Relaxed structures: CrSCl

Hydrostatic pressure was applied to CrSCl. The atoms and the lattice relaxed at each pressure.

CrSCl (P3m1), spin-polarized, relaxed in rev-vdW-DF2 (VASP):
{"group": "P3m1", "cell": {"a": 3.409, "c": 5.757}, "sites": [["Cl", "1c", "2/3", "1/3", 0.7409], ["Cr", "1a", 0, 0, 0.0008], ["S", "1b", "1/3", "2/3", 0.2146]]}

CrSCl (P3m1), spin-polarized, relaxed in LDA (GPAW):
{"group": "P3m1", "cell": {"a": 3.338, "c": 5.589}, "sites": [["Cl", "1c", "2/3", "1/3", 0.7372], ["Cr", "1a", 0, 0, 0.0013], ["S", "1b", "1/3", "2/3", 0.2178]]}

CrSCl (P3m1), spin-polarized, relaxed in r2SCAN+rVV10 (VASP):
{"group": "P3m1", "cell": {"a": 3.423, "c": 5.813}, "sites": [["Cl", "1c", "2/3", "1/3", 0.7444], ["Cr", "1a", 0, 0, 0.999], ["S", "1b", "1/3", "2/3", 0.2129]]}

CrSCl (P3m1), at 2 GPa, spin-polarized, relaxed in rev-vdW-DF2 (VASP):
{"group": "P3m1", "cell": {"a": 3.381, "c": 5.546}, "sites": [["Cl", "1c", "2/3", "1/3", 0.7318], ["Cr", "1a", 0, 0, 0.0011], ["S", "1b", "1/3", "2/3", 0.2234]]}

CrSCl (P3m1), at 2 GPa, spin-polarized, relaxed in LDA (GPAW):
{"group": "P3m1", "cell": {"a": 3.316, "c": 5.399}, "sites": [["Cl", "1c", "2/3", "1/3", 0.7286], ["Cr", "1a", 0, 0, 0.0015], ["S", "1b", "1/3", "2/3", 0.2261]]}

CrSCl (P3m1), at 2 GPa, spin-polarized, relaxed in r2SCAN+rVV10 (VASP):
{"group": "P3m1", "cell": {"a": 3.397, "c": 5.591}, "sites": [["Cl", "1c", "2/3", "1/3", 0.7352], ["Cr", "1a", 0, 0, 0.9992], ["S", "1b", "1/3", "2/3", 0.2219]]}

CrSCl (P3m1), at 4 GPa, spin-polarized, relaxed in rev-vdW-DF2 (VASP):
{"group": "P3m1", "cell": {"a": 3.357, "c": 5.42}, "sites": [["Cl", "1c", "2/3", "1/3", 0.7262], ["Cr", "1a", 0, 0, 0.0011], ["S", "1b", "1/3", "2/3", 0.229]]}

CrSCl (P3m1), at 4 GPa, spin-polarized, relaxed in LDA (GPAW):
{"group": "P3m1", "cell": {"a": 3.295, "c": 5.286}, "sites": [["Cl", "1c", "2/3", "1/3", 0.7233], ["Cr", "1a", 0, 0, 0.0016], ["S", "1b", "1/3", "2/3", 0.2314]]}

CrSCl (P3m1), at 6 GPa, spin-polarized, relaxed in rev-vdW-DF2 (VASP):
{"group": "P3m1", "cell": {"a": 3.335, "c": 5.33}, "sites": [["Cl", "1c", "2/3", "1/3", 0.7221], ["Cr", "1a", 0, 0, 0.0011], ["S", "1b", "1/3", "2/3", 0.2331]]}

CrSCl (P3m1), at 6 GPa, spin-polarized, relaxed in LDA (GPAW):
{"group": "P3m1", "cell": {"a": 3.276, "c": 5.205}, "sites": [["Cl", "1c", "2/3", "1/3", 0.7194], ["Cr", "1a", 0, 0, 0.0016], ["S", "1b", "1/3", "2/3", 0.2353]]}
